W3Cr3C2N4 (P3m1)

W3Cr3C2N4 was built from Nb3Cr3C2N4 (P3m1; itself made from NbN by substitution) by replacing Nb by W.

Our DFT code relaxed the cell in r2SCAN, with our DFT code's soft PAW datasets, plane waves to 500 eV, Gaussian smearing of 0.1 eV. That geometry also served for the hybrid HSE06 (our DFT code).

Computing times, on virtual CPUs of a shared AMD EPYC server
Method | k-points | One run
r2SCAN (our DFT code) | 11×11×2 | 2 min on 1 CPU
r2SCAN (VASP) | 11×11×2 | not given
MS-B86bl (VASP) | 11×11×2 | not given
TPSS (VASP) | 11×11×2 | not given
HSE06 (our DFT code) | 10×10×2 | 65 s on 8 CPUs
HSE12s (our DFT code) | 6×6×1 | 88 s on 2 CPUs
PBEsol+DMFT (w2dynamics) | 16×16×2 | not given
One run is the wall time to compute the 12-atom cell from scratch, at fixed geometry with those k-points, plus any analysis of its bands, orbitals and charges, which differs between methods. DMFT's k-points and times are for primitive cells, which can have fewer atoms, and one run covers its bands and all the iterations of its loop.

A machine-learned potential finds that this structure, once disturbed, distorts and gains at least 125 meV per atom. r2SCAN tends to overstate a metal's moments. The formation energy's elemental references include diamond-cubic C. HSE06 tends to make a metal's bands too wide and its moments too large, so a GGA is often nearer to measurement. The density of states is a broadened average over interpolated bands, and can be 20% or more from the value at the Fermi level itself. The spins were started parallel, and another order may lie lower.

The crystal is trigonal (P3m1). Its primitive cell in extended XYZ format, in Å:
12
Lattice="2.9061 0 0 -1.453 2.5168 0 0 0 15.8202" pbc="T T T"
C 0 1.678 2.555
C 1.453 0.839 4.997
N 0 0 0.064
N 0 0 7.801
N 0 1.678 10.63
N 1.453 0.839 13.437
Cr 1.453 0.839 1.415
Cr 0 0 3.79
Cr 0 1.678 14.772
W 0 1.678 6.255
W 1.453 0.839 9.191
W 0 0 12.101

At 0 K, the machine-learned potential MACE-MPA-0 finds it unstable, with imaginary vibration at the zone centre (down to 138i cm⁻¹).

Formation energy (eV/atom): r2SCAN gives −0.117
Spin moment per atom (μB): r2SCAN gives 0.64, HSE06 gives 0.62
Volume per atom (Å³): r2SCAN gives 9.64
Density of states within 0.4 eV of E_F (states/eV per atom): r2SCAN gives 0.51, HSE06 gives 0.33

It has no band gap in r2SCAN, and the states at the Fermi level are mainly W d and Cr d. It has none in HSE06 either. MS-B86bl in the program VASP disagrees on the formation energy, giving 0.125 eV/atom. All-electron PBEsol in the program FLEUR disagrees on the density of states within 0.4 eV of E_F, giving 0.71 states/eV per atom. Local-orbital PBEsol in the program CP2K has no result, as it failed a test of convergence. Dynamical mean-field theory (PBEsol+DMFT in w2dynamics; U = 5.7 eV and J = 0.7 eV on Cr d; a static U of 6 eV on N p) describes the paramagnet at 600 K. Such results depend on U and J, and some true Mott insulators stay metals. The paramagnet is a bad metal, in which d electrons of Cr scatter too strongly to form quasiparticles, so it has no mass enhancement. It has unscreened d moments of up to 2.8 μB.